Relaxed structures: Zn3Bi2S2Cl8

In Zn3Bi2S2Cl8, every Bi atom was replaced by As or Sb. Each began in the structure of Zn3Bi2S2Cl8, and the atoms and the lattice relaxed within its symmetry.

Zn3Bi2S2Cl8 (C2/m), unstable to distortion according to a learned potential, relaxed in PBEsol (VASP):
{"group": "C2/m", "cell": {"a": 12.36, "b": 7.188, "c": 8.983, "beta": 118.2}, "sites": [["Bi", "4i", 0.1316, 0, 0.4334], ["Cl", "4h", 0, 0.2535, 0.5], ["Cl", "4i", 0.0714, 0, 0.8629], ["Cl", "8j", 0.188, 0.2698, 0.2691], ["S", "4i", 0.125, 0.5, 0.8853], ["Zn", "2b", 0, 0.5, 0], ["Zn", "4e", 0.25, 0.25, 0]]}
